Relaxed structures: TaNb5N6

In TaNb5N6, every Nb atom was replaced by Mo or W. Each began in the structure of TaNb5N6, and the atoms and the lattice relaxed within its symmetry.

TaNb5N6 (P3m1), unstable to distortion according to a learned potential, relaxed in PBE (Quantum ESPRESSO):
{"group": "P3m1", "cell": {"a": 3.183, "c": 18.101}, "sites": [["N", "1b", "1/3", "2/3", 0.1176], ["N", "1b", "1/3", "2/3", 0.4526], ["N", "1b", "1/3", "2/3", 0.7852], ["N", "1c", "2/3", "1/3", 0.286], ["N", "1c", "2/3", "1/3", 0.619], ["N", "1c", "2/3", "1/3", 0.9535], ["Nb", "1b", "1/3", "2/3", 0.3428], ["Nb", "1b", "1/3", "2/3", 0.6758], ["Nb", "1c", "2/3", "1/3", 0.1766], ["Nb", "1c", "2/3", "1/3", 0.5093], ["Nb", "1c", "2/3", "1/3", 0.8426], ["Ta", "1b", "1/3", "2/3", 0.009]]}

TaMo5N6 (P3m1), relaxed in PBE (Quantum ESPRESSO):
{"group": "P3m1", "cell": {"a": 3.023, "c": 18.441}, "sites": [["Mo", "1b", "1/3", "2/3", 0.3438], ["Mo", "1b", "1/3", "2/3", 0.6762], ["Mo", "1c", "2/3", "1/3", 0.1795], ["Mo", "1c", "2/3", "1/3", 0.5108], ["Mo", "1c", "2/3", "1/3", 0.8423], ["N", "1b", "1/3", "2/3", 0.1185], ["N", "1b", "1/3", "2/3", 0.451], ["N", "1b", "1/3", "2/3", 0.7834], ["N", "1c", "2/3", "1/3", 0.2864], ["N", "1c", "2/3", "1/3", 0.6179], ["N", "1c", "2/3", "1/3", 0.9492], ["Ta", "1b", "1/3", "2/3", 0.011]]}

TaW5N6 (P3m1), relaxed in PBE (Quantum ESPRESSO):
{"group": "P3m1", "cell": {"a": 2.953, "c": 19.172}, "sites": [["N", "1b", "1/3", "2/3", 0.1159], ["N", "1b", "1/3", "2/3", 0.4495], ["N", "1b", "1/3", "2/3", 0.7833], ["N", "1c", "2/3", "1/3", 0.2832], ["N", "1c", "2/3", "1/3", 0.6165], ["N", "1c", "2/3", "1/3", 0.9481], ["Ta", "1b", "1/3", "2/3", 0.0117], ["W", "1b", "1/3", "2/3", 0.3455], ["W", "1b", "1/3", "2/3", 0.6791], ["W", "1c", "2/3", "1/3", 0.1791], ["W", "1c", "2/3", "1/3", 0.5123], ["W", "1c", "2/3", "1/3", 0.8457]]}

TaW5N6 (P3m1), held on the lattice of TaNb5N6, relaxed in r2SCAN (VASP):
{"group": "P3m1", "cell": {"a": 3.169, "c": 18.079}, "sites": [["N", "1b", "1/3", "2/3", 0.1175], ["N", "1b", "1/3", "2/3", 0.4513], ["N", "1b", "1/3", "2/3", 0.7847], ["N", "1c", "2/3", "1/3", 0.2881], ["N", "1c", "2/3", "1/3", 0.6199], ["N", "1c", "2/3", "1/3", 0.9517], ["Ta", "1b", "1/3", "2/3", 0.0079], ["W", "1b", "1/3", "2/3", 0.3418], ["W", "1b", "1/3", "2/3", 0.6755], ["W", "1c", "2/3", "1/3", 0.1786], ["W", "1c", "2/3", "1/3", 0.5105], ["W", "1c", "2/3", "1/3", 0.8424]]}

TaW5N6 (P3m1), held on the lattice of TaNb5N6, relaxed in PBE (Quantum ESPRESSO):
{"group": "P3m1", "cell": {"a": 3.183, "c": 18.102}, "sites": [["N", "1b", "1/3", "2/3", 0.1185], ["N", "1b", "1/3", "2/3", 0.4522], ["N", "1b", "1/3", "2/3", 0.7853], ["N", "1c", "2/3", "1/3", 0.2876], ["N", "1c", "2/3", "1/3", 0.6196], ["N", "1c", "2/3", "1/3", 0.951], ["Ta", "1b", "1/3", "2/3", 0.0083], ["W", "1b", "1/3", "2/3", 0.3424], ["W", "1b", "1/3", "2/3", 0.6757], ["W", "1c", "2/3", "1/3", 0.178], ["W", "1c", "2/3", "1/3", 0.5099], ["W", "1c", "2/3", "1/3", 0.8417]]}
